Crystal record: Pd7SnGe2 (I4/mmm)

The starting structure is a calculated one from the Alexandria database (agm005868571).

Method
r2SCAN: meta-GGA DFT (our DFT code), gave the structure
PBEsol: plane-wave DFT (our DFT code), relaxed for itself
PET-MAD-S 1.6: machine-learned potential, relaxed for itself
HISS: hybrid DFT (our DFT code), at the r2SCAN geometry

Computing times, on virtual CPUs of a shared AMD EPYC server
Method | k-points | One run
r2SCAN (our DFT code) | 8×8×8 | 84 s on 1 CPU
r2SCAN (VASP) | 8×8×8 | not given
PBEsol (our DFT code) | 8×8×8 | 50 s on 1 CPU
mBEEF (VASP) | 8×8×8 | not given
r2SCAN+SOC (our DFT code) | 8×8×8 | 2 min on 4 CPUs
HSE06 (our DFT code) | 8×8×8 | 2.1 min on 16 CPUs
HISS (our DFT code) | 8×8×8 | 42 s on 16 CPUs
PET-MAD-S 1.6 | n/a | under 1 s on 1 CPU
One run is the wall time to compute the 10-atom cell from scratch, at fixed geometry with those k-points, plus any analysis of its bands, orbitals and charges, which differs between methods.

HISS tends to make a metal's bands too wide and its moments too large, so a GGA is often nearer to measurement. HISS is a doubly range-separated hybrid on PBE, with exact exchange only at middle range. The density of states is a broadened average over interpolated bands, and can be 20% or more from the value at the Fermi level itself.

Properties
Formation energy (eV/atom): r2SCAN gives −0.499, PBEsol gives −0.523, PET-MAD-S 1.6 gives −0.513
Volume per atom (Å³): r2SCAN gives 16.20, PBEsol gives 15.89, PET-MAD-S 1.6 gives 16.17
Bulk modulus (GPa): PBEsol gives 171, PET-MAD-S 1.6 gives 142
Density of states at E_F (states/eV per atom): r2SCAN gives 0.35, PBEsol gives 0.36, HISS gives 0.28
Shear modulus (GPa): PBEsol gives 55, PET-MAD-S 1.6 gives 51
Debye temperature from elasticity (K): PBEsol gives 306, PET-MAD-S 1.6 gives 293

It has no band gap in r2SCAN. It has none in HSE06 or HISS either.

Stability
At 0 K, PBEsol finds no imaginary vibration at the zone centre.

Structure
The crystal is tetragonal (I4/mmm). Its primitive cell in extended XYZ format, in Å:
10
Lattice="0 4.0299 0 4.0299 0 0 2.015 2.015 -9.9756" pbc="T T T"
Ge 2.015 2.015 -6.512
Ge 4.03 4.03 -3.463
Pd 0 0 0
Pd 2.015 4.03 -4.988
Pd 4.03 2.015 -4.988
Pd 2.015 4.03 -7.964
Pd 4.03 2.015 -2.011
Pd 4.03 2.015 -7.964
Pd 2.015 4.03 -2.011
Sn 2.015 2.015 0